Relaxed structures: Ir2P

In Ir2P, every Ir atom was replaced by Co or Ru. Each began in the structure of Ir2P, and the atoms and the lattice relaxed within its symmetry.

Ir2P (Fm-3m), relaxed in optB86b-vdW (VASP):
{"group": "Fm-3m", "cell": {"a": 5.578}, "sites": [["Ir", "8c", 0.25, 0.25, 0.25], ["P", "4a", 0, 0, 0]]}

Co2P (Fm-3m), relaxed in PBE (GPAW):
{"group": "Fm-3m", "cell": {"a": 5.17}, "sites": [["Co", "8c", 0.25, 0.25, 0.25], ["P", "4a", 0, 0, 0]]}

Co2P (Fm-3m), relaxed in optB86b-vdW (VASP):
{"group": "Fm-3m", "cell": {"a": 5.132}, "sites": [["Co", "8c", 0.25, 0.25, 0.25], ["P", "4a", 0, 0, 0]]}

Co2P (Fm-3m), relaxed in PBEsol (CP2K):
{"group": "Fm-3m", "cell": {"a": 5.103}, "sites": [["Co", "8c", 0.25, 0.25, 0.25], ["P", "4a", 0, 0, 0]]}

Ru2P (Fm-3m), relaxed in optB86b-vdW (VASP):
{"group": "Fm-3m", "cell": {"a": 5.528}, "sites": [["P", "4a", 0, 0, 0], ["Ru", "8c", 0.25, 0.25, 0.25]]}

Ru2P (Fm-3m), relaxed in PBEsol (CP2K):
{"group": "Fm-3m", "cell": {"a": 5.517}, "sites": [["P", "4a", 0, 0, 0], ["Ru", "8c", 0.25, 0.25, 0.25]]}

Co2P (Fm-3m), held on the lattice of Ir2P, spin-polarized, relaxed in PBE (GPAW):
{"group": "Fm-3m", "cell": {"a": 5.589}, "sites": [["Co", "8c", 0.25, 0.25, 0.25], ["P", "4a", 0, 0, 0]]}

Co2P (Fm-3m), held on the lattice of Ir2P, spin-polarized, relaxed in optB86b-vdW (VASP):
{"group": "Fm-3m", "cell": {"a": 5.578}, "sites": [["Co", "8c", 0.25, 0.25, 0.25], ["P", "4a", 0, 0, 0]]}
